Pb2GeSn (P-6m2)

Pb2GeSn was derived from Si2GeSn (P-6m2; itself made from Ge by substitution) by replacing Si by Pb.

How was it computed?
The DFT code relaxed the cell in PBEsol, with the DFT code's soft PAW datasets, plane waves to 420 eV, Gaussian smearing of 0.1 eV. A copy was also relaxed with r2SCAN.

Computing times, on virtual CPUs of a shared Intel Xeon (Granite Rapids) server
Method | k-points | One run
PBEsol | 10×10×3 | 2.5 min on 1 CPU
r2SCAN | 10×10×3 | 2.8 min on 1 CPU
One run is the wall time to compute the 8-atom cell from scratch, at fixed geometry with those k-points, plus any analysis of its bands, orbitals and charges, which differs between methods.

An atom moved by 1.3 Å as the cell relaxed, so its bonds may not be those that it was built with. The cell's proportions changed by 31% as it relaxed. A machine-learned potential finds that this structure, once disturbed, distorts and gains at least 80 meV per atom. The density of states is a broadened average over interpolated bands, and can be 20% or more from the value at the Fermi level itself.

Where are the atoms?
The crystal is hexagonal (P-6m2). Its primitive cell in fractional coordinates:
a, b, c = 4.127, 4.127, 17.956 Å; α, β, γ = 90°, 90°, 120°
Pb 0 0 0.2093
Pb 0 0 0.7907
Pb 0.3333 0.6667 0.0921
Pb 0.3333 0.6667 0.9079
Ge 0.6667 0.3333 0.432
Ge 0.6667 0.3333 0.568
Sn 0 0 0.3739
Sn 0 0 0.6261

What is known of its stability?
In PBEsol it is unstable against its elements.

What does the calculation predict?
Property | PBEsol | r2SCAN
Formation energy (eV/atom) | 0.246 | 0.204
Volume per atom (Å³) | 33.10 | 34.81
Density of states at E_F (states/eV per atom) | 0.49 | 0.39

It has no band gap in PBEsol. The machine-learned potential PET-MAD-S 1.6 has no result, as it relaxes the crystal to another structure.